Relaxed structures: LiNb2O4

One point defect at a time was put into LiNb2O4: Li vacancy; O vacancy (4-fold site); Nb vacancy. The perfect cell has 28 atoms. Its lattice was held, and the atoms relaxed.

LiNb2O4 (Pnnm), relaxed in PBEsol (VASP):
{"group": "Pnnm", "cell": {"a": 5.073, "b": 10.445, "c": 2.923}, "sites": [["Li", "2a", 0, 0, 0], ["Nb", "4g", 0.1465, 0.2565, 0.5], ["O", "4g", 0.1712, 0.8712, 0.5], ["O", "4g", 0.1973, 0.6372, 0.5]]}

A neutral Li vacancy in LiNb2O4 (Pnnm), 28-atom cell, relaxed in PBEsol (VASP):
{"group": "C2/m", "cell": {"a": 10.145, "b": 5.845, "c": 10.445, "beta": 90.0}, "sites": [["Li", "2d", 0, 0.5, 0.5], ["Li", "4e", 0.25, 0.25, 0], ["Nb", "4i", 0.174, 0, 0.7418], ["Nb", "4i", 0.1751, 0.5, 0.7471], ["Nb", "8j", 0.0746, 0.2483, 0.2446], ["O", "4i", 0.1535, 0.5, 0.3631], ["O", "4i", 0.158, 0, 0.3583], ["O", "4i", 0.1655, 0, 0.1268], ["O", "4i", 0.1669, 0.5, 0.1303], ["O", "8j", 0.0853, 0.2574, 0.6333], ["O", "8j", 0.0962, 0.2483, 0.8641]]}

A neutral O vacancy (4-fold site) in LiNb2O4 (Pnnm), 28-atom cell, relaxed in PBEsol (VASP):
27
Lattice="0 0 5.8454 5.0725 0 2.9227 0 10.4452 0" pbc="T T T"
Nb 0.835 2.657 1.461
Li 2.266 5.295 1.461
O 0.923 6.654 1.461
O 0.814 9.101 1.461
Li 0.003 0 2.929
O 1.612 1.411 2.915
Nb 3.363 2.545 2.934
O 1.762 3.881 2.923
O 3.35 6.559 2.919
Nb 1.732 7.899 2.925
O 3.476 9.014 2.919
O 4.296 1.32 4.384
Nb 0.851 2.673 4.384
O 4.132 3.788 4.384
Li 2.59 5.252 4.384
O 0.94 6.646 4.384
Nb 4.263 7.78 4.384
O 0.815 9.1 4.384
Li 0.003 0 5.839
Nb 3.363 2.545 5.834
O 1.762 3.881 5.845
O 3.35 6.559 5.849
Nb 1.732 7.899 5.843
O 3.476 9.014 5.849
O 1.612 1.411 5.853
O 4.282 1.347 7.307
Nb 4.266 7.769 7.307

A neutral Nb vacancy in LiNb2O4 (Pnnm), 28-atom cell, relaxed in PBEsol (VASP):
27
Lattice="0 0 5.8454 5.0725 0 2.9227 0 10.4452 0" pbc="T T T"
Nb 0.703 2.657 1.463
O 0.925 6.736 1.46
O 0.765 9.084 1.463
O 1.496 1.393 2.91
Nb 3.219 2.536 2.924
Li 4.909 10.327 2.894
O 1.588 3.804 2.964
Nb 1.763 7.924 2.996
O 3.287 6.557 3.057
O 3.381 8.985 3.055
O 4.151 1.341 4.386
Nb 0.707 2.597 4.386
O 4.034 3.771 4.386
Li 2.452 5.242 4.382
O 1.003 6.675 4.38
Nb 4.169 7.707 4.386
O 0.963 9.118 4.383
O 3.283 6.554 5.71
O 3.377 8.982 5.72
Nb 3.219 2.536 5.847
O 1.588 3.804 5.808
Nb 1.759 7.923 5.769
O 1.496 1.392 5.862
Li 4.909 10.323 5.885
O 4.138 1.316 7.309
O 4.082 3.767 7.308
Li 4.194 5.798 7.306
